Relaxed structures: GaAl5N6

The amount of O in GaAl5N6 was varied, by putting it in place of one N atom (site 3 of 3) in cells of 36 and 12 atoms. In each cell the atoms and the lattice relaxed.

O substituting for N (site 3 of 3) in GaAl5N6 (P31m), 5.56% O, relaxed in r2SCAN (VASP):
{"group": "R3", "cell": {"a": 9.383, "c": 15.136}, "sites": [["Al", "3a", 0, 0, 0.0005], ["Al", "3a", 0, 0, 0.3339], ["Al", "3a", 0, 0, 0.6619], ["Al", "9b", 0.0001, 0.6664, 0.6668], ["Al", "9b", 0.2184, 0.7788, 0.5011], ["Al", "9b", 0.2211, 0.7765, 0.1663], ["Al", "9b", 0.2212, 0.1117, 0.1674], ["Ga", "9b", 0.0003, 0.3335, 0.6668], ["N", "3a", 0, 0, 0.126], ["N", "3a", 0, 0, 0.4601], ["N", "9b", 0.0003, 0.3327, 0.7977], ["N", "9b", 0.0004, 0.6675, 0.7925], ["N", "9b", 0.2178, 0.1143, 0.9585], ["N", "9b", 0.2182, 0.7708, 0.2923], ["N", "9b", 0.2186, 0.1142, 0.2929], ["O", "3a", 0, 0, 0.791]]}

O substituting for N (site 3 of 3) in GaAl5N6 (P31m), 5.56% O, relaxed in PBEsol (VASP):
{"group": "R3", "cell": {"a": 9.399, "c": 15.154}, "sites": [["Al", "3a", 0, 0, 0.3338], ["Al", "3a", 0, 0, 0.6672], ["Al", "3a", 0, 0, 0.9951], ["Al", "9b", 0.0001, 0.6665, 0.0001], ["Al", "9b", 0.2188, 0.7789, 0.8344], ["Al", "9b", 0.2212, 0.7768, 0.4995], ["Al", "9b", 0.2213, 0.1117, 0.5006], ["Ga", "9b", 0.0002, 0.3335, 0.0002], ["N", "3a", 0, 0, 0.4595], ["N", "3a", 0, 0, 0.7935], ["N", "9b", 0.0003, 0.3328, 0.1304], ["N", "9b", 0.0004, 0.6675, 0.126], ["N", "9b", 0.2186, 0.1138, 0.2922], ["N", "9b", 0.2188, 0.7721, 0.6256], ["N", "9b", 0.2191, 0.1137, 0.6264], ["O", "3a", 0, 0, 0.1244]]}

O substituting for N (site 3 of 3) in GaAl5N6 (P31m), 16.7% O, spin-polarized, relaxed in r2SCAN (VASP):
12
Lattice="0 0 5.1114 5.4216 0 0 -2.7108 4.6953 0" pbc="T T T"
Al 2.711 1.565 0.082
N 0.927 1.618 0.624
N -1.773 3.084 0.624
N 0.847 4.689 0.624
Al 0.867 1.578 2.523
Al -1.777 3.155 2.523
Al 0.911 4.657 2.523
N 0 0 3.096
N 0 3.13 3.186
O 2.711 1.565 3.255
Ga 0 0 5.087
Al 0 3.13 5.092

O substituting for N (site 3 of 3) in GaAl5N6 (P31m), 16.7% O, spin-polarized, relaxed in PBEsol (VASP):
12
Lattice="0 0 5.1166 5.4301 0 0 -2.7151 4.7026 0" pbc="T T T"
Al 2.715 1.568 0.078
N 0.922 1.611 0.622
N -1.781 3.099 0.622
N 0.859 4.695 0.622
Al 0.868 1.579 2.528
Al -1.782 3.162 2.528
Al 0.914 4.665 2.528
N 0 0 3.113
O 2.715 1.568 3.248
N 0 3.135 3.188
Ga 0 0 5.093
Al 0 3.135 5.097
